Relaxed structures: SnO2

In SnO2, a fraction x of the Sn atoms was replaced by Ge. Every composition used one cell of 12 atoms with 4 of these sites, and the atoms and the lattice relaxed.

SnO2 (started in I41/amd), relaxed in revTPSS (VASP):
{"group": "Fddd", "origin": 2, "cell": {"a": 5.705, "b": 5.707, "c": 10.253}, "sites": [["O", "16g", 0.125, 0.125, 0.4216], ["Sn", "8b", 0.125, 0.125, 0.625]]}

SnO2 (started in I41/amd), relaxed in revPBE+D3(BJ) (CP2K):
{"group": "Fddd", "origin": 2, "cell": {"a": 5.727, "b": 5.729, "c": 10.416}, "sites": [["O", "16g", 0.125, 0.125, 0.327], ["Sn", "8a", 0.125, 0.125, 0.125]]}

Sn3GeO8 (C222), relaxed in PBEsol (VASP):
{"group": "C222", "cell": {"a": 5.573, "b": 9.97, "c": 5.586}, "sites": [["Ge", "2b", 0, 0.5, 0], ["O", "4g", 0, 0.3076, 0], ["O", "4h", 0, 0.2041, 0.5], ["O", "8l", 0.242, 0.4599, 0.7611], ["Sn", "2d", 0, 0, 0.5], ["Sn", "4k", 0.25, 0.25, 0.756]]}

Sn3GeO8 (C222), relaxed in revTPSS (VASP):
{"group": "C222", "cell": {"a": 5.609, "b": 9.977, "c": 5.621}, "sites": [["Ge", "2b", 0, 0.5, 0], ["O", "4g", 0, 0.3062, 0], ["O", "4h", 0, 0.2047, 0.5], ["O", "8l", 0.2427, 0.46, 0.7603], ["Sn", "2d", 0, 0, 0.5], ["Sn", "4k", 0.25, 0.25, 0.7556]]}

Sn3GeO8 (C222), relaxed in revPBE+D3(BJ) (CP2K):
{"group": "C222", "cell": {"a": 5.622, "b": 10.087, "c": 5.638}, "sites": [["Ge", "2b", 0, 0.5, 0], ["O", "4g", 0, 0.3077, 0], ["O", "4h", 0, 0.2034, 0.5], ["O", "8l", 0.2421, 0.4592, 0.7611], ["Sn", "2d", 0, 0, 0.5], ["Sn", "4k", 0.25, 0.25, 0.7567]]}

SnGeO4 (F222), relaxed in PBEsol (VASP):
{"group": "F222", "cell": {"a": 5.481, "b": 5.482, "c": 9.724}, "sites": [["Ge", "4c", 0.25, 0.25, 0.25], ["O", "8g", 0, 0, 0.2149], ["O", "8h", 0.25, 0.25, 0.0581], ["Sn", "4a", 0, 0, 0]]}

SnGeO4 (started in F222), relaxed in revTPSS (VASP):
{"group": "I-4m2", "cell": {"a": 3.905, "c": 9.752}, "sites": [["Ge", "2d", 0, 0.5, 0.75], ["O", "4e", 0, 0, 0.2146], ["O", "4f", 0, 0.5, 0.5565], ["Sn", "2a", 0, 0, 0]]}

SnGeO4 (F222), relaxed in revPBE+D3(BJ) (CP2K):
{"group": "F222", "cell": {"a": 5.532, "b": 5.533, "c": 9.796}, "sites": [["Ge", "4c", 0.25, 0.25, 0.25], ["O", "8g", 0, 0, 0.2147], ["O", "8h", 0.25, 0.25, 0.0578], ["Sn", "4a", 0, 0, 0]]}

SnGe3O8 (C222), relaxed in PBEsol (VASP):
{"group": "C222", "cell": {"a": 5.366, "b": 9.396, "c": 5.38}, "sites": [["Ge", "2a", 0, 0, 0], ["Ge", "4k", 0.25, 0.25, 0.7575], ["O", "4g", 0, 0.207, 0], ["O", "4h", 0, 0.2835, 0.5], ["O", "8l", 0.2419, 0.05, 0.7622], ["Sn", "2c", 0, 0.5, 0.5]]}

SnGe3O8 (C222), relaxed in revTPSS (VASP):
{"group": "C222", "cell": {"a": 5.422, "b": 9.432, "c": 5.434}, "sites": [["Ge", "2a", 0, 0, 0], ["Ge", "4k", 0.25, 0.25, 0.7565], ["O", "4g", 0, 0.2069, 0], ["O", "4h", 0, 0.2834, 0.5], ["O", "8l", 0.2428, 0.0489, 0.7611], ["Sn", "2c", 0, 0.5, 0.5]]}

SnGe3O8 (C222), relaxed in revPBE+D3(BJ) (CP2K):
{"group": "C222", "cell": {"a": 5.421, "b": 9.436, "c": 5.437}, "sites": [["Ge", "2a", 0, 0, 0], ["Ge", "4k", 0.25, 0.25, 0.758], ["O", "4g", 0, 0.2068, 0], ["O", "4h", 0, 0.2835, 0.5], ["O", "8l", 0.2421, 0.0497, 0.7617], ["Sn", "2c", 0, 0.5, 0.5]]}

GeO2 (I41/amd), relaxed in revTPSS (VASP):
{"group": "I4_1/amd", "origin": 2, "cell": {"a": 3.766, "c": 9.168}, "sites": [["Ge", "4a", 0, 0.25, 0.875], ["O", "8e", 0, 0.25, 0.0818]]}
